YNb2V4Sn6 (C222)

YNb2V4Sn6 was modelled from YNb6Sn6 (P6/mmm) by replacing 66.7% of the Nb by V in an ordered pattern.

How was it computed?
Structure relaxed by r2SCAN in the program VASP. Also run on that structure: PBEsol (GPAW). Relaxed separately: PBE (VASP) and the machine-learned potential PET-OMAD-S.

Computing times, on virtual CPUs of a shared server
Method | k-points | One run
r2SCAN (VASP) | 6×6×3 | not given
r2SCAN (GPAW) | 6×6×3 | 22 min on 8 CPUs
PBE (VASP) | 6×6×3 | not given
PBEsol (GPAW) | 6×6×3 | 5.8 min on 4 CPUs
SCAN (GPAW) | 6×6×3 | 32 min on 8 CPUs
PET-OMAD-S | n/a | under 1 s on 1 CPU
One run is the wall time to compute the 13-atom cell from scratch, at fixed geometry with those k-points, plus any analysis of its bands, orbitals and charges, which differs between methods.

The density of states is a broadened average over interpolated bands, and can be 20% or more from the value at the Fermi level itself.

What does the calculation predict?
Formation energy (eV/atom): r2SCAN gives −0.277, PBE gives −0.243, PET-OMAD-S gives −0.305
Volume per atom (Å³): r2SCAN gives 19.49, PBE gives 19.72, PET-OMAD-S gives 18.97
Bulk modulus (GPa): PET-OMAD-S gives 123
Density of states within 0.4 eV of E_F (states/eV per atom): r2SCAN gives 0.53, PBE gives 0.63, PBEsol gives 0.62

It has no band gap in r2SCAN, and the states at the Fermi level are mainly V d.

What is known of its stability?
At 0 K, PET-OMAD-S finds no imaginary vibration in a supercell of 52 atoms. Its r2SCAN energy of mixing from YNb6Sn6 and YV6Sn6 in the P6/mmm structure is +16 meV/atom.

Where are the atoms?
data_YNb2V4Sn6
_symmetry_space_group_name_H-M 'C222'
_symmetry_Int_Tables_number 21
_cell_length_a 5.601
_cell_length_b 9.66
_cell_length_c 9.364
_cell_angle_alpha 90
_cell_angle_beta 90
_cell_angle_gamma 90
loop_
_atom_site_label
_atom_site_fract_x
_atom_site_fract_y
_atom_site_fract_z
Y1 0 0 0.5
V1 0 0.5 0.2509
V2 0.25 0.25 0.2515
Nb1 0.25 0.25 0.7487
Sn1 0 0 0.169
Sn2 0 0.3365 0
Sn3 0 0.3366 0.5